Relaxed structures: Mn3InC

In Mn3InC, the spins of the Mn atoms were started parallel, alternating in sign from one plane of Mn to the next, or absent. Indices refer to the conventional cell of the ordered crystal (Pm-3m). The atoms, the lattice and the sizes of the moments relaxed in each state.

Mn3InC (Pm-3m), spins ferromagnetic, relaxed in PBEsol (GPAW):
{"group": "Pm-3m", "cell": {"a": 3.866}, "sites": [["C", "1b", 0.5, 0.5, 0.5], ["In", "1a", 0, 0, 0], ["Mn", "3c", 0, 0.5, 0.5]]}

Mn3InC (started in Pm-3m), spins alternating (111) planes, relaxed in PBEsol (GPAW):
{"group": "R-3m", "cell": {"a": 5.413, "c": 6.91}, "sites": [["C", "3b", 0, 0, 0.5], ["In", "3a", 0, 0, 0], ["Mn", "9e", 0, 0.5, 0]]}

Mn3InC (Pm-3m), no spin, relaxed in PBEsol (GPAW):
{"group": "Pm-3m", "cell": {"a": 3.84}, "sites": [["C", "1b", 0.5, 0.5, 0.5], ["In", "1a", 0, 0, 0], ["Mn", "3c", 0, 0.5, 0.5]]}
